Crystal record: Ni3Co2 (Cmmm)

Ni3Co2 was built from Rh3Co2 (Cmmm) by replacing Rh by Ni.

Structure relaxed by PBEsol in our DFT code. Relaxed separately: the hybrid HSE06 (our DFT code) and the machine-learned potential PET-OMat-S.

Computing times, on virtual CPUs of a shared AMD EPYC server
Method | k-points | One run
PBEsol (our DFT code) | 10×10×14 | 90 s on 1 CPU
r2SCAN (our DFT code) | 10×10×14 | 78 s on 1 CPU
HSE06 (our DFT code) | 8×8×11 | 1.8 min on 8 CPUs
RPA@PBEsol (VASP) | n/a | not given
PET-OMat-S | n/a | under 1 s on 1 CPU
PBEsol+DMFT (w2dynamics) | 14×10×10 | not given
One run is the wall time to compute the 5-atom cell from scratch, at fixed geometry with those k-points, plus any analysis of its bands, orbitals and charges, which differs between methods. The RPA's time for a cell covers about twenty starts of its program, on the primitive cell and several k-meshes, which count as one run. DMFT's k-points and times are for primitive cells, which can have fewer atoms, and one run covers its bands and all the iterations of its loop.

A machine-learned potential finds that this structure, once disturbed, distorts and gains at least 78 meV per atom. HSE06 tends to make a metal's bands too wide and its moments too large, so a GGA is often nearer to measurement. The density of states is a broadened average over interpolated bands, and can be 20% or more from the value at the Fermi level itself. Bulk Ni3Co2 was computed with parallel spins. At its relaxed geometry under PBEsol, the lower of two antiparallel starts ends about 20 meV per magnetic atom higher, and no other order was tried.

The crystal is orthorhombic (Cmmm). Its primitive cell in fractional coordinates:
a, b, c = 6.112, 6.112, 2.405 Å; α, β, γ = 90°, 90°, 143.95°
Co 0.801 0.199 0
Co 0.199 0.801 0
Ni 0 0 0
Ni 0.6065 0.3935 0.5
Ni 0.3935 0.6065 0.5

Formation energy (eV/atom): PBEsol gives 0.091, HSE06 gives −0.074, PET-OMat-S gives 0.077
Spin moment per atom (μB): PBEsol gives 1.06, HSE06 gives 1.27
Volume per atom (Å³): PBEsol gives 10.57, HSE06 gives 11.25, PET-OMat-S gives 10.98
Density of states at E_F (states/eV per atom): PBEsol gives 1.24, HSE06 gives 0.29
Highest phonon at Γ (cm⁻¹): PBEsol gives 341, PET-OMat-S gives 313

It has no band gap in PBEsol, and the states at the Fermi level are mainly Ni d and Co d. It has none in HSE06 either. Dynamical mean-field theory (PBEsol+DMFT in w2dynamics; U = 7.3 eV and J = 0.88 eV on Co d; U = 8.5 eV and J = 0.93 eV on Ni d) describes the paramagnet at 600 K. Such results depend on U and J. The paramagnet is a Fermi liquid. It has a mass enhancement of 2.4 and unscreened d moments of up to 1.0 μB.

At 0 K, PBEsol finds almost no stiffness against one strain. In PBEsol it is unstable against its elements. The RPA's numerical error is about 5 meV per atom in a crystal with a clear gap and 15 in one without (40 in a magnetic metal), or at times three times that, so it doesn't resolve smaller differences. Its formation energies count from magnetic elements whose own energies can be 0.1 to 0.2 eV per atom off. In RPA@PBEsol (VASP), at the PBEsol geometry and so with some strain energy, this crystal's formation energy from the elements is 0.090 eV/atom.